Relaxed structures: Y6TaNbO14

One point defect at a time was put into Y6TaNbO14: O vacancy (site 1 of 5); O vacancy (site 4 of 5); Y vacancy (site 3 of 3). The perfect cell has 44 atoms. Its lattice was held, and the atoms relaxed.

Y6TaNbO14 (C2/m), relaxed in HSE06:
{"group": "C2/m", "cell": {"a": 10.461, "b": 7.39, "c": 7.45, "beta": 90.01}, "sites": [["Nb", "2a", 0, 0, 0], ["O", "4i", 0.0662, 0, 0.7497], ["O", "4i", 0.129, 0.5, 0.7501], ["O", "4i", 0.1381, 0.5, 0.2494], ["O", "8j", 0.1243, 0.1958, 0.0316], ["O", "8j", 0.1247, 0.1968, 0.4681], ["Ta", "2c", 0, 0, 0.5], ["Y", "2b", 0, 0.5, 0], ["Y", "2d", 0, 0.5, 0.5], ["Y", "8j", 0.2331, 0.2329, 0.7499]]}

Y6TaNbO14 (C2/m), relaxed in r2SCAN:
{"group": "C2/m", "cell": {"a": 10.483, "b": 7.401, "c": 7.468, "beta": 90.04}, "sites": [["Nb", "2a", 0, 0, 0], ["O", "4i", 0.0668, 0, 0.7493], ["O", "4i", 0.1291, 0.5, 0.75], ["O", "4i", 0.1378, 0.5, 0.2497], ["O", "8j", 0.1244, 0.1969, 0.0318], ["O", "8j", 0.1246, 0.1971, 0.4676], ["Ta", "2c", 0, 0, 0.5], ["Y", "2b", 0, 0.5, 0], ["Y", "2d", 0, 0.5, 0.5], ["Y", "8j", 0.2328, 0.2326, 0.7498]]}

Y6TaNbO14 (C2/m), relaxed in r2SCAN+D3(BJ):
{"group": "C2/m", "cell": {"a": 10.456, "b": 7.376, "c": 7.452, "beta": 90.04}, "sites": [["Nb", "2a", 0, 0, 0], ["O", "4i", 0.0672, 0, 0.7494], ["O", "4i", 0.1293, 0.5, 0.75], ["O", "4i", 0.1375, 0.5, 0.2497], ["O", "8j", 0.1245, 0.1974, 0.0319], ["O", "8j", 0.1246, 0.1976, 0.4675], ["Ta", "2c", 0, 0, 0.5], ["Y", "2b", 0, 0.5, 0], ["Y", "2d", 0, 0.5, 0.5], ["Y", "8j", 0.2326, 0.2326, 0.7498]]}

A neutral O vacancy (site 1 of 5) in Y6TaNbO14 (C2/m), 44-atom cell, relaxed in HSE06:
43
Lattice="0 7.39 0 -5.2294 -3.695 7.4498 5.2313 -3.695 7.4511" pbc="T T T"
O 0.602 0.034 1.824
O -1.265 -1.399 3.482
O -1.314 1.515 3.547
Y -0.008 3.526 3.687
Ta 0.017 0.019 3.795
O 1.368 1.547 3.861
O 1.372 -1.327 3.985
Y -2.344 -1.719 5.535
O -1.374 3.664 5.534
Y 2.756 -1.96 5.633
O -3.743 -0.037 5.617
O -0.635 0.05 5.634
O 3.868 0.051 5.588
Y -2.434 1.708 5.624
O 1.398 3.718 5.594
Y 2.629 1.916 5.727
O -3.899 -2.383 7.087
O -3.948 2.182 7.232
O 1.246 -1.45 7.301
O 1.225 1.513 7.306
Y 0.012 3.679 7.455
O 3.875 -2.372 7.632
O -1.346 -1.542 7.557
O 3.95 2.161 7.629
Nb -0.096 -0.034 7.74
O -1.316 1.536 7.685
Y -2.842 -1.946 9.147
O 1.379 -3.719 9.303
Y 2.456 -1.746 9.293
O -3.868 0.031 9.286
O 3.861 -0.033 9.282
Y 2.524 1.745 9.275
O 1.041 0.056 9.355
Y -2.716 1.963 9.394
O -1.453 -3.581 9.451
Ta 0.043 0.095 11.104
O -1.262 1.588 11.072
Y 0.082 -3.839 11.221
O 1.326 1.513 11.344
O 0.969 -1.598 11.352
O -0.801 -0.184 12.893
Nb 0.004 -0.013 14.847
Y 0.009 -3.458 14.879

A neutral O vacancy (site 1 of 5) in Y6TaNbO14 (C2/m), 44-atom cell, relaxed in PBEsol:
43
Lattice="0 7.3508 0 -5.2104 -3.6754 7.433 5.2137 -3.6754 7.4353" pbc="T T T"
O 0.624 0.022 1.822
O -1.254 -1.415 3.471
O -1.313 1.511 3.532
Y -0.009 3.53 3.68
Ta 0.021 0.021 3.779
O 1.368 1.545 3.851
O 1.369 -1.342 3.983
Y -2.324 -1.703 5.525
O -1.371 3.646 5.518
Y 2.756 -1.961 5.623
O -3.738 -0.04 5.605
O -0.65 0.049 5.626
O 3.855 0.044 5.571
Y -2.424 1.697 5.599
O 1.379 3.696 5.586
Y 2.623 1.903 5.711
O -3.879 -2.339 7.081
O -3.924 2.158 7.211
O 1.257 -1.436 7.271
O 1.224 1.516 7.292
Y 0.004 3.651 7.44
O -1.331 -1.558 7.547
O 3.866 -2.339 7.625
O 3.937 2.136 7.614
Nb -0.099 -0.031 7.712
O -1.312 1.554 7.663
Y -2.839 -1.936 9.132
O 1.37 -3.697 9.28
Y 2.44 -1.734 9.272
O -3.856 0.036 9.267
O 3.851 -0.034 9.263
O 1.035 0.051 9.341
Y 2.512 1.735 9.253
O -1.441 -3.56 9.439
Y -2.721 1.964 9.37
O -1.261 1.581 11.041
Ta 0.052 0.1 11.096
Y 0.08 -3.816 11.195
O 0.976 -1.6 11.343
O 1.331 1.523 11.32
O -0.827 -0.184 12.868
Y 0.008 -3.465 14.846
Nb 0.009 -0.018 14.799

A neutral O vacancy (site 1 of 5) in Y6TaNbO14 (C2/m), 44-atom cell, relaxed in r2SCAN:
43
Lattice="0 7.4008 0 -5.2393 -3.7004 7.4665 5.2442 -3.7004 7.47" pbc="T T T"
O 0.618 0.025 1.832
O -1.259 -1.413 3.488
O -1.315 1.512 3.547
Y -0.008 3.556 3.696
Ta 0.019 0.02 3.803
O 1.373 1.544 3.872
O 1.371 -1.341 3.997
Y -2.347 -1.72 5.55
O -1.378 3.671 5.545
Y 2.767 -1.968 5.644
O -3.753 -0.038 5.629
O 3.877 0.046 5.597
O -0.643 0.05 5.644
Y -2.44 1.711 5.626
O 1.397 3.722 5.606
Y 2.638 1.917 5.737
O -3.908 -2.363 7.113
O -3.95 2.184 7.242
O 1.257 -1.453 7.311
O 1.232 1.521 7.323
Y 0.009 3.683 7.473
O -1.343 -1.556 7.577
O 3.891 -2.358 7.653
O -1.319 1.548 7.703
O 3.961 2.161 7.652
Nb -0.096 -0.033 7.753
Y -2.848 -1.946 9.176
O 1.383 -3.724 9.326
Y 2.461 -1.748 9.316
O -3.875 0.037 9.308
O 3.871 -0.033 9.306
Y 2.529 1.746 9.3
O 1.038 0.054 9.383
Y -2.733 1.978 9.411
O -1.451 -3.584 9.478
Ta 0.048 0.093 11.142
O -1.262 1.587 11.088
Y 0.083 -3.844 11.246
O 0.984 -1.603 11.39
O 1.333 1.518 11.377
O -0.812 -0.185 12.925
Y 0.011 -3.487 14.913
Nb 0.009 -0.016 14.881

A neutral O vacancy (site 1 of 5) in Y6TaNbO14 (C2/m), 44-atom cell, relaxed in r2SCAN+D3(BJ):
43
Lattice="0 7.3764 0 -5.2258 -3.6882 7.4504 5.2307 -3.6882 7.4538" pbc="T T T"
O 0.62 0.023 1.828
O -1.255 -1.416 3.482
O -1.311 1.507 3.537
Y -0.005 3.565 3.691
Ta 0.02 0.022 3.794
O 1.377 1.536 3.864
O 1.36 -1.354 3.986
Y -2.342 -1.713 5.538
O -1.376 3.661 5.532
Y 2.759 -1.963 5.632
O -3.747 -0.038 5.617
O -0.642 0.05 5.634
O 3.866 0.044 5.583
Y -2.433 1.706 5.609
O 1.389 3.707 5.595
Y 2.633 1.909 5.726
O -3.901 -2.342 7.103
O -3.936 2.179 7.223
O 1.255 -1.451 7.293
O 1.229 1.516 7.309
Y 0.007 3.674 7.458
O 3.886 -2.338 7.635
O -1.338 -1.558 7.561
O 3.952 2.154 7.638
Nb -0.098 -0.033 7.737
O -1.317 1.548 7.685
Y -2.839 -1.937 9.16
O 1.381 -3.711 9.306
Y 2.456 -1.743 9.296
O -3.864 0.038 9.287
O 3.864 -0.033 9.288
Y 2.523 1.741 9.281
O 1.038 0.051 9.363
Y -2.731 1.975 9.387
O -1.442 -3.57 9.46
Ta 0.044 0.091 11.114
O -1.263 1.58 11.062
Y 0.082 -3.83 11.221
O 0.983 -1.601 11.369
O 1.328 1.513 11.354
O -0.816 -0.186 12.897
Nb 0.009 -0.017 14.844
Y 0.01 -3.494 14.881

A neutral O vacancy (site 4 of 5) in Y6TaNbO14 (C2/m), 44-atom cell, spin-polarized, relaxed in HSE06:
43
Lattice="0 7.39 0 -5.2294 -3.695 7.4498 5.2313 -3.695 7.4511" pbc="T T T"
Y 0.077 3.695 0.124
O 0.78 0 1.901
O -1.309 -1.448 3.466
O -1.309 1.448 3.466
Ta -0.01 0 3.706
Y -0.033 3.695 3.746
O 1.288 -1.463 3.999
O 1.288 1.463 3.999
Y 2.773 -2.019 5.587
Y -2.493 -1.716 5.614
O -0.765 0 5.583
Y -2.493 1.716 5.614
Y 2.773 2.019 5.587
O -1.39 3.695 5.601
O 1.438 3.695 5.609
O 1.298 -1.439 7.192
O 1.298 1.439 7.192
O -3.904 -2.154 7.304
O -3.904 2.154 7.304
Nb -0.016 0 7.436
Nb -5.213 3.695 7.442
Y -0.041 3.695 7.445
O 3.944 -2.097 7.57
O 3.944 2.097 7.57
O -1.29 -1.459 7.694
O -1.29 1.459 7.694
O -1.404 -3.695 9.289
O 1.382 -3.695 9.278
Y -2.787 -1.988 9.339
Y 2.482 -1.712 9.255
O 0.673 0 9.306
Y 2.482 1.712 9.255
Y -2.787 1.988 9.339
O -3.859 0 9.384
O 3.816 0 9.359
Y 0.064 -3.695 11.047
O -1.265 -1.513 10.966
O -1.265 1.513 10.966
Ta 0.018 0 11.196
O 1.331 -1.436 11.397
O 1.331 1.437 11.397
O 1.288 -3.695 13.005
O -0.782 0 13.005

A neutral O vacancy (site 4 of 5) in Y6TaNbO14 (C2/m), 44-atom cell, spin-polarized, relaxed in PBEsol:
43
Lattice="0 7.3508 0 -5.2104 -3.6754 7.433 5.2137 -3.6754 7.4353" pbc="T T T"
Y 0.069 3.675 0.129
O 0.72 0 1.856
O -1.299 -1.466 3.46
O -1.299 1.466 3.46
Ta -0.016 0 3.688
Y -0.045 3.675 3.73
O 1.296 -1.459 3.975
O 1.296 1.459 3.975
Y 2.75 -2.004 5.581
Y -2.467 -1.701 5.584
O -0.777 0 5.57
Y -2.467 1.701 5.584
Y 2.75 2.004 5.581
O -1.389 3.675 5.578
O 1.401 3.675 5.589
O 1.302 -1.443 7.187
O 1.302 1.443 7.187
O -3.872 -2.134 7.286
O -3.872 2.134 7.286
Nb -5.121 3.675 7.321
Y -0.05 3.675 7.428
Nb -0.025 0 7.455
O 3.96 -2.12 7.574
O 3.96 2.12 7.574
O -1.29 -1.478 7.677
O -1.29 1.478 7.677
O 1.37 -3.675 9.243
Y 2.46 -1.704 9.226
Y 2.46 1.704 9.226
O -1.407 -3.675 9.273
Y -2.771 -1.975 9.349
O 0.663 0 9.313
O 3.803 0 9.321
Y -2.771 1.975 9.349
O -3.845 0 9.36
Y 0.065 -3.675 11.022
O -1.243 -1.527 10.972
O -1.243 1.527 10.972
O 1.347 -1.489 11.333
Ta 0.071 0 11.254
O 1.347 1.489 11.333
O 1.27 -3.675 12.996
O -0.898 0 12.991

A neutral O vacancy (site 4 of 5) in Y6TaNbO14 (C2/m), 44-atom cell, spin-polarized, relaxed in r2SCAN:
43
Lattice="0 7.4008 0 -5.2393 -3.7004 7.4665 5.2442 -3.7004 7.47" pbc="T T T"
Y 0.074 3.7 0.123
O 0.788 0 1.907
O -1.313 -1.452 3.474
O -1.313 1.452 3.474
Ta -0.014 0 3.712
Y -0.03 3.7 3.757
O 1.287 -1.468 4.01
O 1.287 1.468 4.01
Y 2.785 -2.017 5.596
Y -2.494 -1.718 5.627
O -0.77 0 5.594
Y -2.494 1.718 5.627
Y 2.785 2.017 5.596
O -1.391 3.7 5.614
O 1.445 3.7 5.62
O 1.302 -1.45 7.208
O 1.302 1.45 7.208
O -3.911 -2.155 7.321
O -3.911 2.155 7.321
Nb -0.015 0 7.454
Nb -5.225 3.7 7.46
Y -0.037 3.7 7.463
O 3.957 -2.088 7.586
O 3.957 2.088 7.586
O -1.294 -1.469 7.714
O -1.294 1.469 7.714
O -1.404 -3.7 9.313
O 1.388 -3.7 9.302
Y 2.486 -1.713 9.278
O 0.686 0 9.331
Y 2.486 1.713 9.278
Y -2.794 -1.991 9.363
O -3.864 0 9.406
O 3.828 0 9.386
Y -2.794 1.991 9.363
O -1.264 -1.516 10.988
O -1.264 1.516 10.988
Y 0.065 -3.7 11.077
Ta 0.022 0 11.224
O 1.336 -1.442 11.427
O 1.336 1.442 11.427
O 1.291 -3.7 13.039
O -0.786 0 13.036

A neutral O vacancy (site 4 of 5) in Y6TaNbO14 (C2/m), 44-atom cell, spin-polarized, relaxed in r2SCAN+D3(BJ):
43
Lattice="0 7.3764 0 -5.2258 -3.6882 7.4504 5.2307 -3.6882 7.4538" pbc="T T T"
Y 0.072 3.688 0.121
O 0.788 0 1.902
O -1.312 -1.451 3.467
O -1.312 1.451 3.467
Ta -0.016 0 3.703
Y -0.028 3.688 3.749
O 1.283 -1.467 4.001
O 1.283 1.467 4.001
Y 2.78 -2.007 5.583
Y -2.486 -1.713 5.615
O -0.77 0 5.582
Y -2.486 1.713 5.615
Y 2.78 2.007 5.583
O -1.387 3.688 5.602
O 1.442 3.688 5.607
O 1.298 -1.45 7.192
O 1.298 1.45 7.192
O -3.9 -2.147 7.305
O -3.9 2.147 7.305
Nb -0.016 0 7.438
Nb -5.212 3.688 7.444
Y -0.034 3.688 7.446
O 3.947 -2.077 7.568
O 3.947 2.077 7.568
O -1.292 -1.466 7.697
O -1.292 1.466 7.697
O -1.398 -3.688 9.292
O 1.385 -3.688 9.282
Y -2.787 -1.984 9.343
Y 2.477 -1.708 9.258
O 0.687 0 9.311
Y 2.477 1.708 9.258
Y -2.787 1.984 9.343
O -3.853 0 9.385
O 3.82 0 9.367
O -1.26 -1.515 10.965
O -1.26 1.515 10.965
Y 0.063 -3.688 11.055
Ta 0.023 0 11.202
O 1.333 -1.442 11.401
O 1.333 1.442 11.401
O 1.282 -3.688 13.012
O -0.785 0 13.008

A neutral Y vacancy (site 3 of 3) in Y6TaNbO14 (C2/m), 44-atom cell, spin-polarized, relaxed in HSE06:
43
Lattice="0 7.39 0 -5.2294 -3.695 7.4498 5.2313 -3.695 7.4511" pbc="T T T"
O 0.725 -0.056 1.816
O -1.216 -1.467 3.365
O -1.311 1.34 3.465
Y -0.064 4.003 3.624
Ta 0.035 -0.025 3.704
O 1.352 -1.557 3.891
O 1.433 1.34 3.91
Y 2.745 -2.016 5.609
O 3.769 -0.054 5.597
O -0.436 0.045 5.595
Y -2.237 1.571 5.592
O -1.057 3.52 5.595
O 1.282 3.646 5.589
Y 2.727 1.918 5.657
O -3.814 2.376 7.064
O 1.304 -1.526 7.239
O -4.067 -2.111 7.313
O 1.382 1.393 7.316
Nb -5.151 3.699 7.383
Y 5.101 -0.252 7.505
Nb 0.011 -0.011 7.48
Y -0.058 -3.367 7.552
O 3.877 -2.222 7.657
O -1.342 1.333 7.688
O 3.947 2.314 7.711
O -1.176 -1.423 7.933
Y -2.827 1.955 9.22
O -1.522 -3.715 9.263
Y -2.867 -1.963 9.281
Y 2.464 -1.726 9.327
O -3.929 0.02 9.288
O 3.75 0.009 9.313
Y 2.437 1.795 9.3
O 1.276 -3.624 9.367
O 0.772 -0.037 9.38
O -1.206 -1.552 10.93
O -1.195 1.476 10.892
Y -0.21 -3.772 11.088
Ta 0.028 -0.139 11.196
O 1.017 1.678 11.377
O 1.506 -1.213 11.59
O 1.239 -3.569 13.009
O -0.795 -0.014 13.01

A neutral Y vacancy (site 3 of 3) in Y6TaNbO14 (C2/m), 44-atom cell, spin-polarized, relaxed in PBEsol:
43
Lattice="0 7.3508 0 -5.2104 -3.6754 7.433 5.2137 -3.6754 7.4353" pbc="T T T"
O 0.765 -0.028 1.827
O 1.282 3.69 1.854
O -1.211 -1.45 3.299
O -1.311 1.371 3.43
Y -0.104 3.955 3.645
Ta 0.022 -0.004 3.702
O 1.294 -1.552 3.921
O 1.425 1.352 3.937
Y 2.737 -2.004 5.582
O 3.765 -0.067 5.586
O -0.503 0.033 5.571
Y -2.282 1.549 5.572
Y 2.799 1.929 5.601
O -1.067 3.44 5.581
O 1.319 3.623 5.574
O -3.822 2.319 7.064
O 1.296 -1.535 7.221
O 1.389 1.386 7.241
O -4.017 -2.078 7.295
Nb 0.007 0.003 7.441
Nb -5.137 3.685 7.392
Y -0.086 -3.375 7.505
Y 5.131 -0.223 7.467
O 3.88 -2.202 7.671
O -1.344 1.344 7.702
O 3.946 2.28 7.696
O -1.189 -1.437 7.894
O -1.488 -3.699 9.266
O 1.28 -3.619 9.312
Y -2.814 -1.93 9.313
Y 2.406 -1.707 9.311
O 0.766 -0.013 9.333
O 3.738 0.01 9.279
Y 2.387 1.775 9.286
Y -2.829 1.943 9.256
O -1.203 -1.481 10.915
O -1.342 1.454 10.897
Y -0.128 -3.85 11.1
Ta 0.062 -0.005 11.179
O 1.154 1.65 11.296
O 1.471 -1.252 11.535
O 1.232 -3.601 12.979
O -0.763 0.026 13.002

A neutral Y vacancy (site 3 of 3) in Y6TaNbO14 (C2/m), 44-atom cell, spin-polarized, relaxed in r2SCAN:
43
Lattice="0 7.4008 0 -5.2393 -3.7004 7.4665 5.2442 -3.7004 7.47" pbc="T T T"
O 0.733 -0.05 1.822
O -1.225 -1.464 3.374
O -1.302 1.358 3.465
Y -0.08 3.995 3.642
Ta 0.035 -0.021 3.714
O 1.351 -1.559 3.905
O 1.436 1.344 3.932
Y 2.759 -2.014 5.618
O -0.447 0.04 5.604
O 3.78 -0.049 5.611
Y -2.246 1.566 5.607
O -1.077 3.514 5.61
O 1.3 3.656 5.598
Y 2.747 1.927 5.672
O -3.84 2.338 7.083
O -4.054 -2.116 7.315
O 1.313 -1.53 7.252
O 1.377 1.417 7.327
Nb -5.162 3.709 7.399
Y 5.134 -0.229 7.517
Nb 0.012 -0.013 7.493
Y -0.066 -3.395 7.564
O 3.898 -2.218 7.675
O -1.341 1.349 7.713
O 3.954 2.313 7.734
O -1.182 -1.431 7.951
Y -2.834 1.957 9.249
O -1.518 -3.721 9.294
Y -2.867 -1.965 9.31
Y 2.472 -1.727 9.343
O -3.937 0.016 9.316
O 3.759 0.014 9.333
Y 2.433 1.796 9.33
O 1.284 -3.627 9.387
O 0.779 -0.036 9.401
O -1.219 1.479 10.925
O -1.212 -1.538 10.951
Y -0.183 -3.772 11.126
Ta 0.036 -0.131 11.222
O 1.029 1.679 11.397
O 1.499 -1.24 11.613
O 1.25 -3.589 13.043
O -0.792 -0.014 13.04

A neutral Y vacancy (site 3 of 3) in Y6TaNbO14 (C2/m), 44-atom cell, spin-polarized, relaxed in r2SCAN+D3(BJ):
43
Lattice="0 7.3764 0 -5.2258 -3.6882 7.4504 5.2307 -3.6882 7.4538" pbc="T T T"
O 0.733 -0.048 1.815
O -1.228 -1.459 3.372
O -1.292 1.368 3.46
Y -0.082 3.97 3.636
Ta 0.035 -0.022 3.705
O 1.35 -1.554 3.895
O 1.431 1.347 3.924
Y 2.755 -2.006 5.604
O -0.447 0.037 5.592
O 3.772 -0.045 5.6
Y -2.243 1.555 5.596
O -1.097 3.516 5.599
O 1.289 3.647 5.584
Y 2.738 1.926 5.66
O -3.843 2.304 7.071
O 1.314 -1.524 7.237
O -4.034 -2.112 7.286
O 1.363 1.43 7.312
Nb -5.147 3.697 7.38
Y -0.064 -3.399 7.546
Y 5.127 -0.212 7.497
Nb 0.013 -0.014 7.477
O 3.893 -2.211 7.66
O -1.335 1.354 7.695
O 3.94 2.302 7.716
O -1.18 -1.427 7.931
Y -2.826 1.949 9.23
O -1.51 -3.709 9.276
Y -2.86 -1.959 9.288
Y 2.468 -1.722 9.322
O -3.926 0.013 9.297
O 3.753 0.016 9.31
Y 2.425 1.791 9.311
O 1.284 -3.615 9.369
O 0.782 -0.032 9.381
O -1.215 -1.532 10.924
O -1.214 1.477 10.903
Y -0.176 -3.75 11.106
Ta 0.035 -0.129 11.197
O 1.035 1.672 11.382
O 1.487 -1.254 11.586
O 1.255 -3.595 13.013
O -0.795 -0.016 13.011
